Relaxed structures: HfSn3O8

One point defect at a time was put into HfSn3O8: O vacancy (site 1 of 4); H interstitial; Cu interstitial. The perfect cell has 24 atoms. Its lattice was held, and the atoms relaxed.

HfSn3O8 (P2), relaxed in r2SCAN+D3(BJ):
{"group": "P2", "cell": {"a": 4.79, "b": 5.714, "c": 5.214, "beta": 90.79}, "sites": [["Hf", "1d", 0.5, 0.6788, 0.5], ["O", "2e", 0.2221, 0.8927, 0.6731], ["O", "2e", 0.2347, 0.1036, 0.1752], ["O", "2e", 0.2709, 0.6047, 0.1698], ["O", "2e", 0.2725, 0.3925, 0.6702], ["Sn", "1a", 0, 0.8328, 0], ["Sn", "1b", 0, 0.1709, 0.5], ["Sn", "1c", 0.5, 0.3303, 0]]}

A neutral O vacancy (site 1 of 4) in HfSn3O8 (P2), 24-atom cell, relaxed in r2SCAN:
23
Lattice="-4.7643 0 -5.1922 4.8347 0 -5.2558 4.7995 -5.7331 -0.0318" pbc="T T T"
O 1.422 -2.264 -9.598
O 3.574 -3.484 -8.754
O -0.973 -0.617 -8.706
Sn 4.899 -4.732 -7.84
Hf 2.44 -1.811 -7.823
O 1.329 -3.466 -6.957
O 1.147 -0.559 -6.93
O 3.763 -5.037 -6.157
O 3.551 -2.221 -6.12
Sn -0.273 -1.228 -5.392
Sn 2.452 -3.825 -5.252
Sn 7.164 -3.96 -5.193
Sn 4.862 -0.936 -5.237
O 1.319 -2.274 -4.384
O 5.96 -5.257 -4.302
O 1.185 -5.122 -4.301
O 3.529 -3.438 -3.498
O -1.055 -0.613 -3.466
Hf 2.314 -1.802 -2.781
Sn 4.816 -4.776 -2.676
O 1.422 -3.426 -1.701
O 1.117 -0.61 -1.676
O 3.735 -5.066 -0.901

A neutral O vacancy (site 1 of 4) in HfSn3O8 (P2), 24-atom cell, relaxed in PBEsol:
23
Lattice="-4.7736 0 -5.1881 4.8542 0 -5.261 4.8139 -5.7239 -0.0364" pbc="T T T"
O 1.433 -2.278 -9.589
O 3.594 -3.457 -8.766
O -0.965 -0.613 -8.704
Sn 4.924 -4.708 -7.848
Hf 2.451 -1.789 -7.83
O 1.335 -3.44 -6.961
O 1.161 -0.546 -6.922
O 3.785 -5.034 -6.163
O 3.562 -2.225 -6.139
Sn -0.278 -1.245 -5.403
Sn 2.462 -3.83 -5.258
Sn 7.183 -3.975 -5.199
Sn 4.881 -0.949 -5.242
O 1.315 -2.291 -4.386
O 6.005 -5.292 -4.283
O 1.207 -5.136 -4.29
O 3.541 -3.41 -3.503
O -1.056 -0.607 -3.468
Hf 2.31 -1.774 -2.802
Sn 4.83 -4.756 -2.682
O 1.436 -3.398 -1.701
O 1.129 -0.6 -1.667
O 3.747 -5.065 -0.907

A neutral O vacancy (site 1 of 4) in HfSn3O8 (P2), 24-atom cell, relaxed in r2SCAN+D3(BJ):
23
Lattice="-4.7541 0 -5.1809 4.8264 0 -5.2462 4.7902 -5.7139 -0.0327" pbc="T T T"
O 1.417 -2.261 -9.575
O 3.572 -3.467 -8.737
O -0.968 -0.611 -8.688
Sn 4.892 -4.712 -7.822
Hf 2.437 -1.8 -7.808
O 1.326 -3.45 -6.942
O 1.145 -0.557 -6.906
O 3.757 -5.025 -6.142
O 3.547 -2.218 -6.11
Sn -0.28 -1.239 -5.39
Sn 7.154 -3.946 -5.187
Sn 2.447 -3.816 -5.242
Sn 4.853 -0.935 -5.226
O 1.308 -2.271 -4.38
O 5.964 -5.246 -4.287
O 1.188 -5.111 -4.286
O 3.522 -3.421 -3.493
O -1.049 -0.611 -3.468
Hf 2.305 -1.786 -2.782
Sn 4.809 -4.756 -2.677
O 1.417 -3.408 -1.698
O 1.118 -0.601 -1.667
O 3.727 -5.051 -0.905

A neutral H interstitial in HfSn3O8 (P2), 24-atom cell, relaxed in r2SCAN:
25
Lattice="-4.7643 0 -5.1922 4.8347 0 -5.2558 4.7995 -5.7331 -0.0318" pbc="T T T"
O 1.435 -2.274 -9.596
O 3.511 -3.524 -8.702
Sn 4.902 -4.755 -7.893
Hf 2.526 -1.823 -7.9
O 1.184 -0.635 -6.978
O 1.192 -3.42 -6.902
H 0.354 -2.971 -6.548
O 3.753 -5.171 -6.2
O -1.065 -2.347 -6.154
O 3.564 -2.31 -6.179
Sn 7.286 -3.869 -5.288
Sn 4.868 -0.998 -5.264
Sn 0.12 -0.925 -5.252
Sn 2.528 -3.871 -5.2
O 5.992 -5.15 -4.352
O 1.17 -5.143 -4.349
O 1.376 -2.272 -4.341
O -1.041 -0.631 -3.582
O 3.597 -3.491 -3.512
O 3.789 -0.639 -3.55
Sn 4.818 -4.867 -2.69
Hf 2.467 -1.862 -2.643
O 1.38 -3.484 -1.741
O 1.142 -0.633 -1.734
O 3.713 -5.198 -0.97

A neutral H interstitial in HfSn3O8 (P2), 24-atom cell, relaxed in PBEsol:
25
Lattice="-4.7736 0 -5.1881 4.8542 0 -5.261 4.8139 -5.7239 -0.0364" pbc="T T T"
O 1.458 -2.281 -9.59
O 3.53 -3.503 -8.705
Sn 4.926 -4.734 -7.896
Hf 2.538 -1.806 -7.898
O 1.197 -0.623 -6.974
O 1.195 -3.394 -6.899
H 0.313 -2.946 -6.546
O 3.758 -5.181 -6.216
O -1.032 -2.367 -6.174
O 3.582 -2.324 -6.197
Sn 7.32 -3.875 -5.295
Sn 4.888 -1.014 -5.27
Sn 2.532 -3.874 -5.208
Sn 0.127 -0.928 -5.248
O 6.027 -5.156 -4.346
O 1.182 -5.15 -4.342
O 1.389 -2.274 -4.33
O -1.046 -0.622 -3.586
O 3.805 -0.632 -3.558
O 3.61 -3.47 -3.522
Sn 4.838 -4.847 -2.693
Hf 2.481 -1.845 -2.648
O 1.392 -3.46 -1.739
O 1.153 -0.629 -1.73
O 3.714 -5.216 -0.986

A neutral H interstitial in HfSn3O8 (P2), 24-atom cell, relaxed in r2SCAN+D3(BJ):
25
Lattice="-4.7541 0 -5.1809 4.8264 0 -5.2462 4.7902 -5.7139 -0.0327" pbc="T T T"
O 1.433 -2.272 -9.575
O 3.509 -3.508 -8.688
Sn 4.894 -4.736 -7.878
Hf 2.523 -1.813 -7.883
O 1.184 -0.629 -6.962
O 1.191 -3.405 -6.887
H 0.35 -2.959 -6.533
O 3.744 -5.158 -6.192
O 3.561 -2.308 -6.17
O -1.059 -2.344 -6.142
Sn 7.274 -3.86 -5.279
Sn 4.859 -1 -5.254
Sn 2.523 -3.863 -5.19
Sn 0.12 -0.925 -5.241
O 1.17 -5.131 -4.338
O 5.985 -5.137 -4.341
O 1.372 -2.269 -4.331
O -1.042 -0.623 -3.58
O 3.595 -3.473 -3.508
O 3.781 -0.632 -3.547
Sn 4.811 -4.847 -2.685
Hf 2.463 -1.851 -2.638
O 1.376 -3.468 -1.736
O 1.141 -0.627 -1.728
O 3.702 -5.186 -0.972

A neutral Cu interstitial in HfSn3O8 (P2), 24-atom cell, relaxed in r2SCAN:
25
Lattice="-4.7643 0 -5.1922 4.8347 0 -5.2558 4.7995 -5.7331 -0.0318" pbc="T T T"
O 1.321 -2.14 -9.595
O -0.992 -0.474 -8.762
O 3.43 -3.424 -8.704
Sn 4.865 -4.678 -7.868
Hf 2.286 -1.726 -7.867
O 1.301 -3.313 -6.916
O 1.121 -0.458 -6.894
O 3.692 -5.038 -6.187
O 3.545 -2.134 -6.179
O -1.203 -2.149 -6.048
Sn 7.226 -3.749 -5.266
Sn 4.836 -0.811 -5.283
Sn 2.448 -3.707 -5.234
Sn 0.03 -0.781 -5.201
O 1.164 -5.02 -4.316
O 5.904 -4.997 -4.33
O 1.39 -2.086 -4.328
O 3.556 -3.316 -3.527
O -1.118 -0.468 -3.477
Cu 0.024 -2.127 -2.773
Sn 4.811 -4.607 -2.625
Hf 2.592 -1.71 -2.574
O 1.399 -3.385 -1.74
O 1.121 -0.495 -1.741
O 3.707 -5.013 -0.934

A neutral Cu interstitial in HfSn3O8 (P2), 24-atom cell, relaxed in PBEsol:
25
Lattice="-4.7736 0 -5.1881 4.8542 0 -5.261 4.8139 -5.7239 -0.0364" pbc="T T T"
O 1.34 -2.148 -9.575
O -0.986 -0.467 -8.765
O 3.444 -3.41 -8.69
Sn 4.896 -4.662 -7.874
Hf 2.311 -1.712 -7.857
O 1.308 -3.29 -6.903
O 1.146 -0.441 -6.883
O 3.688 -5.063 -6.216
O 3.576 -2.159 -6.199
O -1.197 -2.166 -6.053
Sn 7.248 -3.752 -5.27
Sn 4.853 -0.834 -5.287
Sn 2.468 -3.718 -5.233
Sn 0.034 -0.785 -5.206
O 1.179 -5.03 -4.312
O 5.925 -4.997 -4.321
O 1.43 -2.08 -4.328
O 3.568 -3.293 -3.523
O -1.134 -0.446 -3.475
Cu 0.026 -2.102 -2.87
Sn 4.823 -4.584 -2.617
Hf 2.598 -1.684 -2.566
O 1.388 -3.35 -1.739
O 1.114 -0.499 -1.74
O 3.707 -5.024 -0.937

A neutral Cu interstitial in HfSn3O8 (P2), 24-atom cell, relaxed in r2SCAN+D3(BJ):
25
Lattice="-4.7541 0 -5.1809 4.8264 0 -5.2462 4.7902 -5.7139 -0.0327" pbc="T T T"
O 1.318 -2.139 -9.574
O 3.421 -3.413 -8.683
O -0.989 -0.469 -8.748
Sn 4.858 -4.659 -7.854
Hf 2.283 -1.716 -7.851
O 1.296 -3.297 -6.897
O 1.124 -0.45 -6.875
O 3.68 -5.03 -6.181
O 3.544 -2.133 -6.171
O -1.196 -2.15 -6.033
Sn 7.212 -3.742 -5.256
Sn 4.827 -0.814 -5.274
Sn 2.446 -3.699 -5.224
Sn 0.032 -0.781 -5.191
O 1.166 -5.008 -4.305
O 5.894 -4.983 -4.318
O 1.395 -2.08 -4.322
O 3.553 -3.3 -3.522
O -1.121 -0.458 -3.472
Cu 0.025 -2.113 -2.785
Sn 4.801 -4.588 -2.618
Hf 2.588 -1.698 -2.565
O 1.394 -3.369 -1.736
O 1.12 -0.489 -1.735
O 3.697 -5.001 -0.933
